Relaxed structures: Cd3SeTe2

One point defect at a time was put into Cd3SeTe2: Se vacancy; Te vacancy; Se-on-Te antisite. The perfect cell has 24 atoms. Its lattice was held, and the atoms relaxed.

Cd3SeTe2 (C2), relaxed in PBEsol:
{"group": "C2", "cell": {"a": 7.542, "b": 4.496, "c": 10.073, "beta": 90.01}, "sites": [["Cd", "2a", 0, 0.5044, 0], ["Cd", "4c", 0.2481, 0.2481, 0.3455], ["Se", "2b", 0, 0.5013, 0.5], ["Te", "4c", 0.2487, 0.249, 0.8251]]}

A neutral Se vacancy in Cd3SeTe2 (C2), 24-atom cell, relaxed in PBEsol:
23
Lattice="7.5416 4.4955 0.0007 -7.5416 4.4955 -0.0007 0.0008 -4.4955 10.0731" pbc="T T T"
Cd 0 2.31 0
Cd 0 6.191 0
Cd 3.857 4.256 0.08
Te -2.075 5.68 1.742
Te -1.896 1.197 1.769
Te -5.578 3.178 1.894
Te 1.84 3.588 1.906
Cd 6.787 3.484 3.028
Cd 2.068 1.231 3.358
Cd -1.669 3.569 3.535
Cd -4.789 1.185 4.061
Se 3.771 0.076 5.037
Se -0.096 2.063 5.011
Se 0.097 6.559 5.062
Cd -2.751 1.185 6.011
Cd 1.67 -0.926 6.538
Cd 5.474 1.231 6.715
Cd 0.756 3.484 7.045
Te -1.839 -0.908 8.167
Te -1.963 3.178 8.179
Te -5.645 1.197 8.303
Te 2.076 1.185 8.331
Cd -3.856 -0.239 9.993

A neutral Te vacancy in Cd3SeTe2 (C2), 24-atom cell, relaxed in PBEsol:
23
Lattice="7.5416 4.4955 0.0007 -7.5416 4.4955 -0.0007 0.0008 -4.4955 10.0731" pbc="T T T"
Cd 3.817 4.388 0.2
Cd -0.086 6.652 0.255
Te -1.69 1.106 1.735
Te 1.629 3.47 1.695
Te -2.221 5.659 1.742
Te -5.498 3.254 1.798
Cd 2.252 1.235 3.23
Cd -1.775 3.423 3.407
Cd 5.736 3.37 3.477
Cd 1.905 5.597 3.594
Se -3.723 0.08 5.123
Se 3.796 0.079 5.095
Se 0.091 2.122 5.053
Se 7.498 2.194 5.149
Cd 1.331 -0.372 6.188
Cd 2.178 3.087 6.494
Cd -1.845 1.194 6.764
Cd 5.439 1.377 6.772
Te -1.783 3.508 8.405
Te 1.875 1.141 8.49
Te -1.904 -0.986 8.565
Cd -4.431 0.037 9.409
Cd 0.607 -3.294 9.928

A neutral Se-on-Te antisite in Cd3SeTe2 (C2), 24-atom cell, relaxed in PBEsol:
24
Lattice="7.5416 4.4955 0.0007 -7.5416 4.4955 -0.0007 0.0008 -4.4955 10.0731" pbc="T T T"
Cd 3.778 4.511 0.023
Cd -0.007 6.69 0.022
Te 1.873 3.348 1.738
Te -5.663 3.403 1.737
Te -1.835 1.119 1.751
Te -1.953 5.632 1.751
Cd 1.901 5.628 3.439
Cd 1.899 1.133 3.525
Cd -1.872 3.38 3.46
Cd 5.671 3.379 3.5
Se -3.787 0.017 5.049
Se 0.018 6.715 5.049
Se 0.019 2.302 5.06
Se -3.788 4.433 5.059
Cd -1.873 1.141 6.577
Cd 5.619 1.123 6.578
Cd 1.895 -1.215 6.678
Cd 1.851 3.478 6.677
Te -1.877 -1.12 8.304
Se -5.65 1.126 8.307
Te 1.894 1.127 8.309
Te -1.875 3.376 8.326
Cd 0.068 -2.343 9.979
Cd -3.839 0.059 9.978
